Relaxed structures: Ga2PAs

In Ga2PAs, every Ga atom was replaced by Al or In. Each began in the structure of Ga2PAs, and the atoms and the lattice relaxed within its symmetry.

Ga2PAs (P3m1), relaxed in optB86b-vdW (VASP):
{"group": "P3m1", "cell": {"a": 3.936, "c": 19.499}, "sites": [["As", "1b", "1/3", "2/3", 0.1213], ["As", "1c", "2/3", "1/3", 0.2926], ["As", "1c", "2/3", "1/3", 0.6259], ["Ga", "1b", "1/3", "2/3", 0.3376], ["Ga", "1b", "1/3", "2/3", 0.6709], ["Ga", "1b", "1/3", "2/3", 0.9944], ["Ga", "1c", "2/3", "1/3", 0.166], ["Ga", "1c", "2/3", "1/3", 0.4991], ["Ga", "1c", "2/3", "1/3", 0.8326], ["P", "1b", "1/3", "2/3", 0.4597], ["P", "1b", "1/3", "2/3", 0.7929], ["P", "1c", "2/3", "1/3", 0.955]]}

Ga2PAs (P3m1), relaxed in vdW-DF3-opt1 (Quantum ESPRESSO):
{"group": "P3m1", "cell": {"a": 3.914, "c": 19.387}, "sites": [["As", "1b", "1/3", "2/3", 0.1217], ["As", "1c", "2/3", "1/3", 0.2924], ["As", "1c", "2/3", "1/3", 0.6258], ["Ga", "1b", "1/3", "2/3", 0.3371], ["Ga", "1b", "1/3", "2/3", 0.6704], ["Ga", "1b", "1/3", "2/3", 0.995], ["Ga", "1c", "2/3", "1/3", 0.1661], ["Ga", "1c", "2/3", "1/3", 0.4992], ["Ga", "1c", "2/3", "1/3", 0.8327], ["P", "1b", "1/3", "2/3", 0.4595], ["P", "1b", "1/3", "2/3", 0.7927], ["P", "1c", "2/3", "1/3", 0.9553]]}

Ga2PAs (P3m1), relaxed in r2SCAN+SOC (our DFT code):
{"group": "P3m1", "cell": {"a": 3.917, "c": 19.388}, "sites": [["As", "1b", "1/3", "2/3", 0.1216], ["As", "1c", "2/3", "1/3", 0.2925], ["As", "1c", "2/3", "1/3", 0.6259], ["Ga", "1b", "1/3", "2/3", 0.3373], ["Ga", "1b", "1/3", "2/3", 0.6706], ["Ga", "1b", "1/3", "2/3", 0.9948], ["Ga", "1c", "2/3", "1/3", 0.1661], ["Ga", "1c", "2/3", "1/3", 0.4991], ["Ga", "1c", "2/3", "1/3", 0.8326], ["P", "1b", "1/3", "2/3", 0.4595], ["P", "1b", "1/3", "2/3", 0.7928], ["P", "1c", "2/3", "1/3", 0.9552]]}

Ga2PAs (P3m1), relaxed in HISS (our DFT code):
{"group": "P3m1", "cell": {"a": 3.9, "c": 19.299}, "sites": [["As", "1b", "1/3", "2/3", 0.1217], ["As", "1c", "2/3", "1/3", 0.2926], ["As", "1c", "2/3", "1/3", 0.6259], ["Ga", "1b", "1/3", "2/3", 0.3372], ["Ga", "1b", "1/3", "2/3", 0.6705], ["Ga", "1b", "1/3", "2/3", 0.9948], ["Ga", "1c", "2/3", "1/3", 0.166], ["Ga", "1c", "2/3", "1/3", 0.499], ["Ga", "1c", "2/3", "1/3", 0.8326], ["P", "1b", "1/3", "2/3", 0.4596], ["P", "1b", "1/3", "2/3", 0.7928], ["P", "1c", "2/3", "1/3", 0.9553]]}

Ga2PAs (P3m1), relaxed in LDA (CP2K):
{"group": "P3m1", "cell": {"a": 3.883, "c": 19.228}, "sites": [["As", "1b", "1/3", "2/3", 0.1215], ["As", "1c", "2/3", "1/3", 0.2925], ["As", "1c", "2/3", "1/3", 0.6259], ["Ga", "1b", "1/3", "2/3", 0.3374], ["Ga", "1b", "1/3", "2/3", 0.6708], ["Ga", "1b", "1/3", "2/3", 0.9946], ["Ga", "1c", "2/3", "1/3", 0.166], ["Ga", "1c", "2/3", "1/3", 0.499], ["Ga", "1c", "2/3", "1/3", 0.8326], ["P", "1b", "1/3", "2/3", 0.4596], ["P", "1b", "1/3", "2/3", 0.7929], ["P", "1c", "2/3", "1/3", 0.9551]]}

Al2PAs (P3m1), relaxed in HSE06 (our DFT code):
{"group": "P3m1", "cell": {"a": 3.937, "c": 19.401}, "sites": [["Al", "1b", "1/3", "2/3", 0.3373], ["Al", "1b", "1/3", "2/3", 0.6706], ["Al", "1b", "1/3", "2/3", 0.9943], ["Al", "1c", "2/3", "1/3", 0.1658], ["Al", "1c", "2/3", "1/3", 0.4989], ["Al", "1c", "2/3", "1/3", 0.8325], ["As", "1b", "1/3", "2/3", 0.1214], ["As", "1c", "2/3", "1/3", 0.2927], ["As", "1c", "2/3", "1/3", 0.626], ["P", "1b", "1/3", "2/3", 0.46], ["P", "1b", "1/3", "2/3", 0.7932], ["P", "1c", "2/3", "1/3", 0.9553]]}

Al2PAs (P3m1), relaxed in optB86b-vdW (VASP):
{"group": "P3m1", "cell": {"a": 3.948, "c": 19.492}, "sites": [["Al", "1b", "1/3", "2/3", 0.3376], ["Al", "1b", "1/3", "2/3", 0.6709], ["Al", "1b", "1/3", "2/3", 0.9941], ["Al", "1c", "2/3", "1/3", 0.1658], ["Al", "1c", "2/3", "1/3", 0.4989], ["Al", "1c", "2/3", "1/3", 0.8325], ["As", "1b", "1/3", "2/3", 0.1211], ["As", "1c", "2/3", "1/3", 0.2927], ["As", "1c", "2/3", "1/3", 0.6259], ["P", "1b", "1/3", "2/3", 0.46], ["P", "1b", "1/3", "2/3", 0.7933], ["P", "1c", "2/3", "1/3", 0.9551]]}

Al2PAs (P3m1), relaxed in vdW-DF3-opt1 (Quantum ESPRESSO):
{"group": "P3m1", "cell": {"a": 3.941, "c": 19.444}, "sites": [["Al", "1b", "1/3", "2/3", 0.3369], ["Al", "1b", "1/3", "2/3", 0.6702], ["Al", "1b", "1/3", "2/3", 0.995], ["Al", "1c", "2/3", "1/3", 0.1659], ["Al", "1c", "2/3", "1/3", 0.4991], ["Al", "1c", "2/3", "1/3", 0.8326], ["As", "1b", "1/3", "2/3", 0.1217], ["As", "1c", "2/3", "1/3", 0.2925], ["As", "1c", "2/3", "1/3", 0.6258], ["P", "1b", "1/3", "2/3", 0.4597], ["P", "1b", "1/3", "2/3", 0.793], ["P", "1c", "2/3", "1/3", 0.9556]]}

Al2PAs (P3m1), relaxed in r2SCAN+SOC (our DFT code):
{"group": "P3m1", "cell": {"a": 3.935, "c": 19.412}, "sites": [["Al", "1b", "1/3", "2/3", 0.3371], ["Al", "1b", "1/3", "2/3", 0.6704], ["Al", "1b", "1/3", "2/3", 0.9947], ["Al", "1c", "2/3", "1/3", 0.1659], ["Al", "1c", "2/3", "1/3", 0.499], ["Al", "1c", "2/3", "1/3", 0.8326], ["As", "1b", "1/3", "2/3", 0.1216], ["As", "1c", "2/3", "1/3", 0.2926], ["As", "1c", "2/3", "1/3", 0.6259], ["P", "1b", "1/3", "2/3", 0.4598], ["P", "1b", "1/3", "2/3", 0.7931], ["P", "1c", "2/3", "1/3", 0.9554]]}

Al2PAs (P3m1), relaxed in HISS (our DFT code):
{"group": "P3m1", "cell": {"a": 3.921, "c": 19.338}, "sites": [["Al", "1b", "1/3", "2/3", 0.3372], ["Al", "1b", "1/3", "2/3", 0.6705], ["Al", "1b", "1/3", "2/3", 0.9945], ["Al", "1c", "2/3", "1/3", 0.1658], ["Al", "1c", "2/3", "1/3", 0.499], ["Al", "1c", "2/3", "1/3", 0.8325], ["As", "1b", "1/3", "2/3", 0.1216], ["As", "1c", "2/3", "1/3", 0.2927], ["As", "1c", "2/3", "1/3", 0.6259], ["P", "1b", "1/3", "2/3", 0.4599], ["P", "1b", "1/3", "2/3", 0.7931], ["P", "1c", "2/3", "1/3", 0.9554]]}

Al2PAs (P3m1), relaxed in LDA (CP2K):
{"group": "P3m1", "cell": {"a": 3.901, "c": 19.251}, "sites": [["Al", "1b", "1/3", "2/3", 0.3372], ["Al", "1b", "1/3", "2/3", 0.6705], ["Al", "1b", "1/3", "2/3", 0.9945], ["Al", "1c", "2/3", "1/3", 0.1658], ["Al", "1c", "2/3", "1/3", 0.499], ["Al", "1c", "2/3", "1/3", 0.8326], ["As", "1b", "1/3", "2/3", 0.1215], ["As", "1c", "2/3", "1/3", 0.2926], ["As", "1c", "2/3", "1/3", 0.6259], ["P", "1b", "1/3", "2/3", 0.4599], ["P", "1b", "1/3", "2/3", 0.7932], ["P", "1c", "2/3", "1/3", 0.9553]]}

In2PAs (P3m1), relaxed in HSE06 (our DFT code):
{"group": "P3m1", "cell": {"a": 4.238, "c": 20.873}, "sites": [["As", "1b", "1/3", "2/3", 0.1215], ["As", "1c", "2/3", "1/3", 0.2925], ["As", "1c", "2/3", "1/3", 0.6259], ["In", "1b", "1/3", "2/3", 0.337], ["In", "1b", "1/3", "2/3", 0.6704], ["In", "1b", "1/3", "2/3", 0.9946], ["In", "1c", "2/3", "1/3", 0.1659], ["In", "1c", "2/3", "1/3", 0.499], ["In", "1c", "2/3", "1/3", 0.8325], ["P", "1b", "1/3", "2/3", 0.4599], ["P", "1b", "1/3", "2/3", 0.7932], ["P", "1c", "2/3", "1/3", 0.9555]]}

In2PAs (P3m1), relaxed in optB86b-vdW (VASP):
{"group": "P3m1", "cell": {"a": 4.252, "c": 21.036}, "sites": [["As", "1b", "1/3", "2/3", 0.121], ["As", "1c", "2/3", "1/3", 0.2924], ["As", "1c", "2/3", "1/3", 0.6258], ["In", "1b", "1/3", "2/3", 0.3376], ["In", "1b", "1/3", "2/3", 0.6708], ["In", "1b", "1/3", "2/3", 0.9943], ["In", "1c", "2/3", "1/3", 0.166], ["In", "1c", "2/3", "1/3", 0.4993], ["In", "1c", "2/3", "1/3", 0.8325], ["P", "1b", "1/3", "2/3", 0.46], ["P", "1b", "1/3", "2/3", 0.7932], ["P", "1c", "2/3", "1/3", 0.9552]]}

In2PAs (P3m1), relaxed in vdW-DF3-opt1 (Quantum ESPRESSO):
{"group": "P3m1", "cell": {"a": 4.232, "c": 20.929}, "sites": [["As", "1b", "1/3", "2/3", 0.1215], ["As", "1c", "2/3", "1/3", 0.2922], ["As", "1c", "2/3", "1/3", 0.6256], ["In", "1b", "1/3", "2/3", 0.3371], ["In", "1b", "1/3", "2/3", 0.6703], ["In", "1b", "1/3", "2/3", 0.9951], ["In", "1c", "2/3", "1/3", 0.1661], ["In", "1c", "2/3", "1/3", 0.4994], ["In", "1c", "2/3", "1/3", 0.8326], ["P", "1b", "1/3", "2/3", 0.4597], ["P", "1b", "1/3", "2/3", 0.793], ["P", "1c", "2/3", "1/3", 0.9556]]}

In2PAs (P3m1), relaxed in r2SCAN+SOC (our DFT code):
{"group": "P3m1", "cell": {"a": 4.236, "c": 20.899}, "sites": [["As", "1b", "1/3", "2/3", 0.1215], ["As", "1c", "2/3", "1/3", 0.2924], ["As", "1c", "2/3", "1/3", 0.6258], ["In", "1b", "1/3", "2/3", 0.337], ["In", "1b", "1/3", "2/3", 0.6704], ["In", "1b", "1/3", "2/3", 0.9948], ["In", "1c", "2/3", "1/3", 0.1659], ["In", "1c", "2/3", "1/3", 0.4992], ["In", "1c", "2/3", "1/3", 0.8326], ["P", "1b", "1/3", "2/3", 0.4598], ["P", "1b", "1/3", "2/3", 0.7931], ["P", "1c", "2/3", "1/3", 0.9555]]}

In2PAs (P3m1), relaxed in HISS (our DFT code):
{"group": "P3m1", "cell": {"a": 4.208, "c": 20.742}, "sites": [["As", "1b", "1/3", "2/3", 0.1216], ["As", "1c", "2/3", "1/3", 0.2925], ["As", "1c", "2/3", "1/3", 0.6258], ["In", "1b", "1/3", "2/3", 0.337], ["In", "1b", "1/3", "2/3", 0.6703], ["In", "1b", "1/3", "2/3", 0.9948], ["In", "1c", "2/3", "1/3", 0.1659], ["In", "1c", "2/3", "1/3", 0.4991], ["In", "1c", "2/3", "1/3", 0.8325], ["P", "1b", "1/3", "2/3", 0.4598], ["P", "1b", "1/3", "2/3", 0.7931], ["P", "1c", "2/3", "1/3", 0.9556]]}

Al2PAs (P3m1), held on the lattice of Ga2PAs, relaxed in HSE06 (our DFT code):
{"group": "P3m1", "cell": {"a": 3.929, "c": 19.425}, "sites": [["Al", "1b", "1/3", "2/3", 0.3373], ["Al", "1b", "1/3", "2/3", 0.6707], ["Al", "1b", "1/3", "2/3", 0.9944], ["Al", "1c", "2/3", "1/3", 0.1659], ["Al", "1c", "2/3", "1/3", 0.499], ["Al", "1c", "2/3", "1/3", 0.8326], ["As", "1b", "1/3", "2/3", 0.1213], ["As", "1c", "2/3", "1/3", 0.2926], ["As", "1c", "2/3", "1/3", 0.6259], ["P", "1b", "1/3", "2/3", 0.4599], ["P", "1b", "1/3", "2/3", 0.7932], ["P", "1c", "2/3", "1/3", 0.9553]]}

Al2PAs (P3m1), held on the lattice of Ga2PAs, relaxed in PBEsol (our DFT code):
{"group": "P3m1", "cell": {"a": 3.909, "c": 19.342}, "sites": [["Al", "1b", "1/3", "2/3", 0.3375], ["Al", "1b", "1/3", "2/3", 0.6708], ["Al", "1b", "1/3", "2/3", 0.9944], ["Al", "1c", "2/3", "1/3", 0.1659], ["Al", "1c", "2/3", "1/3", 0.499], ["Al", "1c", "2/3", "1/3", 0.8326], ["As", "1b", "1/3", "2/3", 0.1212], ["As", "1c", "2/3", "1/3", 0.2925], ["As", "1c", "2/3", "1/3", 0.6258], ["P", "1b", "1/3", "2/3", 0.46], ["P", "1b", "1/3", "2/3", 0.7932], ["P", "1c", "2/3", "1/3", 0.9553]]}

Al2PAs (P3m1), held on the lattice of Ga2PAs, relaxed in r2SCAN (our DFT code):
{"group": "P3m1", "cell": {"a": 3.917, "c": 19.389}, "sites": [["Al", "1b", "1/3", "2/3", 0.3372], ["Al", "1b", "1/3", "2/3", 0.6705], ["Al", "1b", "1/3", "2/3", 0.9947], ["Al", "1c", "2/3", "1/3", 0.166], ["Al", "1c", "2/3", "1/3", 0.4991], ["Al", "1c", "2/3", "1/3", 0.8327], ["As", "1b", "1/3", "2/3", 0.1214], ["As", "1c", "2/3", "1/3", 0.2925], ["As", "1c", "2/3", "1/3", 0.6257], ["P", "1b", "1/3", "2/3", 0.4598], ["P", "1b", "1/3", "2/3", 0.793], ["P", "1c", "2/3", "1/3", 0.9554]]}

Al2PAs (P3m1), held on the lattice of Ga2PAs, relaxed in optB86b-vdW (VASP):
{"group": "P3m1", "cell": {"a": 3.935, "c": 19.499}, "sites": [["Al", "1b", "1/3", "2/3", 0.3377], ["Al", "1b", "1/3", "2/3", 0.671], ["Al", "1b", "1/3", "2/3", 0.9942], ["Al", "1c", "2/3", "1/3", 0.1659], ["Al", "1c", "2/3", "1/3", 0.499], ["Al", "1c", "2/3", "1/3", 0.8326], ["As", "1b", "1/3", "2/3", 0.121], ["As", "1c", "2/3", "1/3", 0.2926], ["As", "1c", "2/3", "1/3", 0.6258], ["P", "1b", "1/3", "2/3", 0.46], ["P", "1b", "1/3", "2/3", 0.7932], ["P", "1c", "2/3", "1/3", 0.955]]}

Al2PAs (P3m1), held on the lattice of Ga2PAs, relaxed in vdW-DF3-opt1 (Quantum ESPRESSO):
{"group": "P3m1", "cell": {"a": 3.914, "c": 19.387}, "sites": [["Al", "1b", "1/3", "2/3", 0.337], ["Al", "1b", "1/3", "2/3", 0.6703], ["Al", "1b", "1/3", "2/3", 0.995], ["Al", "1c", "2/3", "1/3", 0.166], ["Al", "1c", "2/3", "1/3", 0.4992], ["Al", "1c", "2/3", "1/3", 0.8327], ["As", "1b", "1/3", "2/3", 0.1215], ["As", "1c", "2/3", "1/3", 0.2924], ["As", "1c", "2/3", "1/3", 0.6256], ["P", "1b", "1/3", "2/3", 0.4597], ["P", "1b", "1/3", "2/3", 0.7929], ["P", "1c", "2/3", "1/3", 0.9555]]}

Al2PAs (P3m1), held on the lattice of Ga2PAs, relaxed in r2SCAN+SOC (our DFT code):
{"group": "P3m1", "cell": {"a": 3.917, "c": 19.388}, "sites": [["Al", "1b", "1/3", "2/3", 0.3372], ["Al", "1b", "1/3", "2/3", 0.6705], ["Al", "1b", "1/3", "2/3", 0.9947], ["Al", "1c", "2/3", "1/3", 0.166], ["Al", "1c", "2/3", "1/3", 0.4991], ["Al", "1c", "2/3", "1/3", 0.8327], ["As", "1b", "1/3", "2/3", 0.1214], ["As", "1c", "2/3", "1/3", 0.2925], ["As", "1c", "2/3", "1/3", 0.6257], ["P", "1b", "1/3", "2/3", 0.4598], ["P", "1b", "1/3", "2/3", 0.793], ["P", "1c", "2/3", "1/3", 0.9554]]}

Al2PAs (P3m1), held on the lattice of Ga2PAs, relaxed in HISS (our DFT code):
{"group": "P3m1", "cell": {"a": 3.9, "c": 19.301}, "sites": [["Al", "1b", "1/3", "2/3", 0.3373], ["Al", "1b", "1/3", "2/3", 0.6706], ["Al", "1b", "1/3", "2/3", 0.9946], ["Al", "1c", "2/3", "1/3", 0.1659], ["Al", "1c", "2/3", "1/3", 0.499], ["Al", "1c", "2/3", "1/3", 0.8326], ["As", "1b", "1/3", "2/3", 0.1214], ["As", "1c", "2/3", "1/3", 0.2925], ["As", "1c", "2/3", "1/3", 0.6258], ["P", "1b", "1/3", "2/3", 0.4598], ["P", "1b", "1/3", "2/3", 0.7931], ["P", "1c", "2/3", "1/3", 0.9553]]}

Al2PAs (P3m1), held on the lattice of Ga2PAs, relaxed in LDA (CP2K):
{"group": "P3m1", "cell": {"a": 3.883, "c": 19.228}, "sites": [["Al", "1b", "1/3", "2/3", 0.3373], ["Al", "1b", "1/3", "2/3", 0.6706], ["Al", "1b", "1/3", "2/3", 0.9946], ["Al", "1c", "2/3", "1/3", 0.1659], ["Al", "1c", "2/3", "1/3", 0.4991], ["Al", "1c", "2/3", "1/3", 0.8326], ["As", "1b", "1/3", "2/3", 0.1214], ["As", "1c", "2/3", "1/3", 0.2925], ["As", "1c", "2/3", "1/3", 0.6258], ["P", "1b", "1/3", "2/3", 0.4598], ["P", "1b", "1/3", "2/3", 0.7931], ["P", "1c", "2/3", "1/3", 0.9553]]}
